Relaxed structures: LiNiO2

Films of LiNiO2 with (001) faces were cut to different thicknesses. Each has the bulk's composition, and bare surfaces. The in-plane lattice was held at the bulk's, and all atoms relaxed.

The (001) surface of LiNiO2 (I41/amd), 4.2 Å film, relaxed in PBE (VASP):
8
Lattice="4.0049 0 0 0 4.0049 0 0 0 15.4613" pbc="T T F"
O 0 1.001 6.44
Li 2.002 1.001 6.598
Ni 0 3.004 6.752
O 2.002 3.004 6.813
O 0 3.004 8.648
Ni 2.002 3.004 8.71
Li 0 1.001 8.863
O 2.002 1.001 9.022

The (001) surface of LiNiO2 (I41/amd), 6.2 Å film, relaxed in PBE (VASP):
12
Lattice="4.0049 0 0 0 4.0049 0 0 0 17.5429" pbc="T T F"
O 0 1.001 6.424
Li 2.002 1.001 6.519
Ni 0 3.004 6.698
O 2.002 3.004 6.872
O 0 3.004 8.587
Li 0 1.001 8.771
Ni 2.002 3.004 8.771
O 2.002 1.001 8.956
O 2.002 3.004 10.671
Ni 2.002 1.001 10.845
Li 0 3.004 11.024
O 0 1.001 11.119

The (001) surface of LiNiO2 (I41/amd), 8.3 Å film, relaxed in PBE (VASP):
16
Lattice="4.0049 0 0 0 4.0049 0 0 0 19.6245" pbc="T T F"
O 0 1.001 6.411
Li 2.002 1.001 6.483
Ni 0 3.004 6.668
O 2.002 3.004 6.848
Li 0 1.001 8.591
O 0 3.004 8.559
Ni 2.002 3.004 8.753
O 2.002 1.001 8.983
O 2.002 3.004 10.641
Ni 2.002 1.001 10.872
Li 0 3.004 11.034
O 0 1.001 11.065
O 2.002 1.001 12.776
Ni 0 1.001 12.956
Li 2.002 3.004 13.141
O 0 3.004 13.214
